Cd3ZnS2Te2 (P3m1)

The starting structure is that of CdS (P6_3mc), with 1/2 of the S replaced by Te and 1/4 of the Cd replaced by Zn in one ordered arrangement.

Method
The geometry is from HSE06 (our DFT code, 420 eV cutoff) under symmetry constraints. Values from r2SCAN (our DFT code) and optB88-vdW+U (VASP; U = 7.5 eV on Zn d) follow a separate relaxation.

Computing times, on virtual CPUs of a shared AMD EPYC server
Method | k-points | One run
HSE06 (our DFT code) | 7×7×2 | 61 s on 4 CPUs
r2SCAN (our DFT code) | 7×7×2 | 63 s on 1 CPU
optB88-vdW+U (VASP) | 7×7×2 | not given
TASK (VASP) | 7×7×2 | not given
LAK (VASP) | 7×7×2 | not given
r2SCANh (VASP) | 4×4×1 | not given
One run is the wall time to compute the 8-atom cell from scratch, at fixed geometry with those k-points, plus any analysis of its bands, orbitals and charges, which differs between methods.

Spin-orbit coupling is left out of the properties listed below, though the crystal holds Te. The formation energy's elemental references include the S8 molecule. A review of the runs doubts the band gap from optB88-vdW+U (VASP), as a threshold in the analysis may have set a very small gap to zero, or decided whether a gap counts as direct.

Structure
The crystal is trigonal (P3m1). Its primitive cell in POSCAR format:
Cd3ZnS2Te2
1.0
4.3231 0 0
-2.1616 3.7439 0
0 0 14.1714
S Zn Cd Te
2 1 3 2
Direct
0 0 0.4282
0 0 0.9437
0 0 0.2624
0.6667 0.3333 0.9967
0 0 0.7648
0.6667 0.3333 0.4805
0.6667 0.3333 0.1972
0.6667 0.3333 0.6806

Zn has 1 S at 2.35 and 3 Te at 2.66 Å.

Properties
Property | HSE06 | r2SCAN | optB88-vdW+U
Band gap (eV) | 0.96 | 0.55 | 0.00
Formation energy (eV/atom) | −0.670 | −0.669 | n/a
Volume per atom (Å³) | 28.67 | 28.49 | 28.86
Harmonic-mean electron mass (m_e) | n/a | 0.133 | n/a
Harmonic-mean hole mass (m_e) | n/a | 0.32 | n/a

In HSE06 the gap is direct. TASK in the program VASP disagrees on the band gap, giving 1.41 eV. PBEsol in our DFT code disagrees on the formation energy, giving −0.492 eV/atom.

Stability
At 0 K, HSE06 finds no imaginary vibration at the zone centre.